Relaxed structures: TiC

In TiC, one Ti atom in 16 was replaced by Mn or Hf. All runs used one cell of 32 atoms, in which the atoms and the lattice relaxed.

Mn substituting for Ti in TiC (Fm-3m), 1 in 16, spin-polarized, relaxed in PBEsol:
{"group": "Im-3m", "cell": {"a": 8.556}, "sites": [["C", "8c", 0.25, 0.25, 0.25], ["C", "12d", 0, 0.25, 0.5], ["C", "12e", 0, 0, 0.2462], ["Mn", "2a", 0, 0, 0], ["Ti", "6b", 0, 0, 0.5], ["Ti", "24h", 0, 0.2493, 0.2493]]}

Mn substituting for Ti in TiC (Fm-3m), 1 in 16, spin-polarized, relaxed in r2SCAN:
{"group": "Im-3m", "cell": {"a": 8.631}, "sites": [["C", "8c", 0.25, 0.25, 0.25], ["C", "12d", 0, 0.25, 0.5], ["C", "12e", 0, 0, 0.247], ["Mn", "2a", 0, 0, 0], ["Ti", "6b", 0, 0, 0.5], ["Ti", "24h", 0, 0.2494, 0.2494]]}
